Relaxed structures: Pb2SnS3

In Pb2SnS3, one Pb atom in 8 (site 2 of 2) was replaced by Al, Cu or Ag. All runs used one cell of 24 atoms, in which the atoms and the lattice relaxed.

Pb2SnS3 (P21/m), relaxed in PBE (VASP):
{"group": "P2_1/m", "cell": {"a": 7.306, "b": 4.209, "c": 10.319, "beta": 90.11}, "sites": [["Pb", "2e", 0.0846, 0.25, 0.8331], ["Pb", "2e", 0.2476, 0.75, 0.502], ["S", "2e", 0.08, 0.25, 0.3349], ["S", "2e", 0.2658, 0.75, 0.9981], ["S", "2e", 0.4143, 0.25, 0.6748], ["Sn", "2e", 0.4256, 0.25, 0.163]]}

Al substituting for Pb (site 2 of 2) in Pb2SnS3 (P21/m), 1 in 8, relaxed in PBE (VASP):
24
Lattice="0 -8.5086 0 7.2247 -4.2543 0.0496 0.0692 4.2543 10.095" pbc="T T T"
S 5.378 -11.511 0.04
S 5.378 -7.633 0.04
S 1.953 -9.572 0.067
Sn 4.213 -9.572 1.499
Pb 0.627 -7.372 1.719
Pb 0.627 -3.264 1.719
Sn 4.14 -5.318 1.909
S 6.565 -5.318 3.356
S 2.894 -7.074 3.631
S 2.894 -3.561 3.631
S 7.053 -9.572 3.731
Pb 1.855 -1.064 5.031
Pb 5.458 -7.456 5.091
Al 1.865 -5.318 5.077
Pb 5.458 -3.18 5.091
S 0.846 -3.509 6.55
S 0.846 1.382 6.55
S 3.88 -5.318 6.559
S 4.239 -1.064 6.812
Sn 3.038 -3.246 8.342
Sn 3.038 1.118 8.342
Pb 6.705 -1.064 8.386
Pb 6.707 -5.318 8.483
S 1.801 -1.064 9.987

Cu substituting for Pb (site 2 of 2) in Pb2SnS3 (P21/m), 1 in 8, relaxed in PBE (VASP):
24
Lattice="0 -8.2737 0 7.2993 -4.1368 -0.0478 -0.0667 4.1368 10.2816" pbc="T T T"
S 1.979 -9.308 -0.002
S 1.979 -5.171 -0.012
Sn 4.212 -9.308 1.694
Pb 0.631 -7.191 1.728
Sn 4.204 -5.171 1.651
Pb 0.631 -3.151 1.728
S 3.169 -7.302 3.252
S 3.169 -3.041 3.252
S 6.69 -5.171 3.355
S 6.846 -9.308 3.548
Pb 5.4 -7.22 5.086
Pb 5.4 -3.122 5.086
Pb 1.802 -1.034 5.061
Cu 0.619 -5.171 5.631
S 0.752 -3.188 6.758
S 0.752 1.12 6.758
S 4.243 -5.171 6.929
S 4.217 -1.034 6.855
Pb 6.587 -5.171 8.533
Sn 2.99 -3.157 8.465
Sn 2.99 1.088 8.465
Pb 6.621 -1.034 8.576
S 5.454 -7.253 10.203
S 5.454 -3.09 10.203

Ag substituting for Pb (site 2 of 2) in Pb2SnS3 (P21/m), 1 in 8, relaxed in PBE (VASP):
24
Lattice="0 -8.3101 0 7.2096 -4.155 0.0104 0.0147 4.155 10.23" pbc="T T T"
S 5.333 -7.294 0.049
S 5.333 -3.094 0.049
Sn 4.251 -9.349 1.736
Pb 0.616 -7.244 1.701
Pb 0.616 -3.143 1.701
Sn 4.149 -5.194 1.757
S 6.562 -9.349 3.41
S 3.007 -7.174 3.434
S 6.57 -5.194 3.41
S 3.007 -3.214 3.434
Pb 5.407 -7.275 5.139
Ag 1.86 -5.194 5.064
Pb 5.407 -3.113 5.139
Pb 1.807 -1.039 5.082
S 0.699 -3.175 6.792
S 0.699 1.098 6.792
S 4.159 -5.194 6.886
S 4.163 -1.039 6.879
Pb 6.616 -5.194 8.513
Sn 3.001 -3.16 8.49
Pb 6.655 -1.039 8.512
Sn 3.001 1.082 8.49
S 1.869 -5.194 10.195
S 1.906 -1.039 10.23
